Relaxed structures: ZrMn2

One point defect at a time was put into ZrMn2: Mn vacancy; Zr-on-Mn antisite; Mn-on-Zr antisite. The perfect cell has 24 atoms. Its lattice was held, and the atoms relaxed.

A neutral Mn vacancy in ZrMn2 (Fd-3m), 24-atom cell, spin-polarized, relaxed in PBEsol (VASP):
{"group": "R-3m", "cell": {"a": 9.795, "c": 11.996}, "sites": [["Mn", "9d", 0, 0.5, 0.5], ["Mn", "18f", 0, 0.2516, 0], ["Mn", "18h", 0.0807, 0.1614, 0.6682], ["Zr", "6c", 0, 0, 0.1234], ["Zr", "18h", 0.0015, 0.5007, 0.1249]]}

A neutral Zr-on-Mn antisite in ZrMn2 (Fd-3m), 24-atom cell, spin-polarized, relaxed in PBEsol (VASP):
{"group": "R-3m", "cell": {"a": 9.795, "c": 11.996}, "sites": [["Mn", "9d", 0, 0.5, 0.5], ["Mn", "18f", 0, 0.2497, 0], ["Mn", "18h", 0.0872, 0.1744, 0.6748], ["Zr", "3b", 0, 0, 0.5], ["Zr", "6c", 0, 0, 0.1215], ["Zr", "18h", 0.0081, 0.5041, 0.8754]]}

A neutral Mn-on-Zr antisite in ZrMn2 (Fd-3m), 24-atom cell, spin-polarized, relaxed in PBEsol (VASP):
{"group": "P-43m", "cell": {"a": 6.926}, "sites": [["Mn", "1b", 0.5, 0.5, 0.5], ["Mn", "4e", 0.1241, 0.1241, 0.1241], ["Mn", "12i", 0.1294, 0.3768, 0.3768], ["Zr", "3d", 0, 0, 0.5], ["Zr", "4e", 0.2568, 0.2568, 0.7432]]}
